Relaxed structures: Ca2MgPt2

The outermost plane of Ca on both faces of a (100) film of Ca2MgPt2 was replaced by Sr, Cd or Ba. The film has 20 atoms in its cell. They relaxed, at the in-plane lattice that an earlier step gave it.

A (100) film of Ca2MgPt2, about 9 Å thick, relaxed in PBEsol:
20
Lattice="5.7712 0 0 0 8.675 0 0 0 19.4458" pbc="T T F"
Mg 0 0 6.408
Ca 2.886 1.96 6.499
Ca 2.886 6.715 6.499
Pt 1.331 4.338 6.781
Pt 4.44 4.338 6.781
Pt 1.575 0 8.461
Pt 4.196 0 8.461
Ca 0 2.613 8.674
Ca 0 6.062 8.674
Mg 2.886 4.338 8.845
Mg 0 0 10.601
Ca 2.886 1.725 10.772
Ca 2.886 6.95 10.772
Pt 1.311 4.338 10.985
Pt 4.461 4.338 10.985
Pt 1.555 0 12.665
Pt 4.216 0 12.665
Ca 0 2.377 12.947
Ca 0 6.298 12.947
Mg 2.886 4.338 13.038

A (100) film of Ca2MgPt2, about 9 Å thick, relaxed in r2SCAN:
20
Lattice="5.7712 0 0 0 8.675 0 0 0 19.4458" pbc="T T F"
Mg 0 0 6.402
Ca 2.886 1.954 6.437
Ca 2.886 6.721 6.437
Pt 1.334 4.338 6.761
Pt 4.437 4.338 6.761
Pt 1.574 0 8.455
Pt 4.198 0 8.455
Ca 0 2.61 8.661
Ca 0 6.065 8.661
Mg 2.886 4.338 8.833
Mg 0 0 10.613
Ca 2.886 1.728 10.785
Ca 2.886 6.947 10.785
Pt 1.312 4.338 10.991
Pt 4.459 4.338 10.991
Pt 1.551 0 12.685
Pt 4.22 0 12.685
Ca 0 2.383 13.008
Mg 2.886 4.338 13.043
Ca 0 6.292 13.008

A (100) film of Ca2MgPt2, about 9 Å thick, with Sr for the outermost Ca, relaxed in PBEsol:
20
Lattice="5.7712 0 0 0 8.675 0 0 0 19.63" pbc="T T F"
Sr 2.886 1.962 6.3
Sr 2.886 6.713 6.3
Mg 0 0 6.52
Pt 1.309 4.338 6.881
Pt 4.462 4.338 6.881
Pt 1.579 0 8.577
Pt 4.193 0 8.577
Ca 0 2.595 8.773
Ca 0 6.08 8.773
Mg 2.886 4.338 8.919
Mg 0 0 10.711
Ca 2.886 1.742 10.857
Ca 2.886 6.933 10.857
Pt 1.307 4.338 11.053
Pt 4.464 4.338 11.053
Pt 1.576 0 12.749
Pt 4.195 0 12.749
Mg 2.886 4.338 13.11
Sr 0 2.375 13.33
Sr 0 6.3 13.33

A (100) film of Ca2MgPt2, about 9 Å thick, with Sr for the outermost Ca, relaxed in r2SCAN:
20
Lattice="5.7712 0 0 0 8.675 0 0 0 19.63" pbc="T T F"
Sr 2.886 1.97 6.195
Sr 2.886 6.705 6.195
Mg 0 0 6.522
Pt 1.311 4.338 6.862
Pt 4.46 4.338 6.862
Pt 1.579 0 8.578
Pt 4.192 0 8.578
Ca 0 2.59 8.758
Ca 0 6.085 8.758
Mg 2.886 4.338 8.903
Mg 0 0 10.727
Ca 2.886 1.748 10.872
Ca 2.886 6.927 10.872
Pt 1.306 4.338 11.052
Pt 4.465 4.338 11.052
Pt 1.575 0 12.768
Pt 4.197 0 12.768
Mg 2.886 4.338 13.108
Sr 0 2.367 13.435
Sr 0 6.308 13.435

A (100) film of Ca2MgPt2, about 9 Å thick, with Cd for the outermost Ca, relaxed in PBEsol:
20
Lattice="5.7712 0 0 0 8.675 0 0 0 19.63" pbc="T T F"
Mg 0 0 6.535
Pt 1.363 4.338 6.841
Pt 4.408 4.338 6.841
Cd 2.886 2.014 7.121
Cd 2.886 6.661 7.121
Pt 1.563 0 8.572
Pt 4.209 0 8.572
Ca 0 2.629 8.715
Ca 0 6.046 8.715
Mg 2.886 4.338 8.949
Mg 0 0 10.681
Ca 2.886 1.709 10.915
Ca 2.886 6.966 10.915
Pt 1.323 4.338 11.058
Pt 4.448 4.338 11.058
Cd 0 2.324 12.509
Cd 0 6.351 12.509
Pt 1.523 0 12.789
Pt 4.249 0 12.789
Mg 2.886 4.338 13.095

A (100) film of Ca2MgPt2, about 9 Å thick, with Cd for the outermost Ca, relaxed in r2SCAN:
20
Lattice="5.7712 0 0 0 8.675 0 0 0 19.63" pbc="T T F"
Mg 0 0 6.534
Pt 1.376 4.338 6.81
Pt 4.395 4.338 6.81
Cd 2.886 1.984 7.056
Cd 2.886 6.691 7.056
Pt 1.558 0 8.58
Pt 4.213 0 8.58
Ca 0 2.631 8.695
Ca 0 6.045 8.695
Mg 2.886 4.338 8.926
Mg 0 0 10.704
Ca 2.886 1.707 10.935
Ca 2.886 6.968 10.935
Pt 1.327 4.338 11.05
Pt 4.444 4.338 11.05
Cd 0 2.353 12.574
Cd 0 6.322 12.574
Pt 1.51 0 12.82
Pt 4.261 0 12.82
Mg 2.886 4.338 13.096

A (100) film of Ca2MgPt2, about 9 Å thick, with Ba for the outermost Ca, relaxed in PBEsol:
20
Lattice="5.7712 0 0 0 8.675 0 0 0 19.63" pbc="T T F"
Ba 2.886 2 6
Ba 2.886 6.675 6
Mg 0 0 6.567
Pt 1.304 4.338 6.846
Pt 4.467 4.338 6.846
Pt 1.58 0 8.617
Pt 4.191 0 8.617
Ca 0 2.581 8.769
Ca 0 6.094 8.769
Mg 2.886 4.338 8.889
Mg 0 0 10.741
Ca 2.886 1.756 10.861
Ca 2.886 6.919 10.861
Pt 1.305 4.338 11.013
Pt 4.466 4.338 11.013
Pt 1.581 0 12.784
Pt 4.19 0 12.784
Mg 2.886 4.338 13.063
Ba 0 2.337 13.63
Ba 0 6.338 13.63

A (100) film of Ca2MgPt2, about 9 Å thick, with Ba for the outermost Ca, relaxed in r2SCAN:
20
Lattice="5.7712 0 0 0 8.675 0 0 0 19.63" pbc="T T F"
Ba 2.886 2.023 5.849
Ba 2.886 6.652 5.849
Mg 0 0 6.589
Pt 1.306 4.338 6.815
Pt 4.465 4.338 6.815
Pt 1.58 0 8.636
Pt 4.191 0 8.636
Ca 0 2.576 8.751
Ca 0 6.1 8.751
Mg 2.886 4.338 8.864
Mg 0 0 10.766
Ca 2.886 1.762 10.879
Ca 2.886 6.913 10.879
Pt 1.305 4.338 10.994
Pt 4.466 4.338 10.994
Pt 1.579 0 12.815
Pt 4.192 0 12.815
Mg 2.886 4.338 13.041
Ba 0 2.315 13.781
Ba 0 6.36 13.781
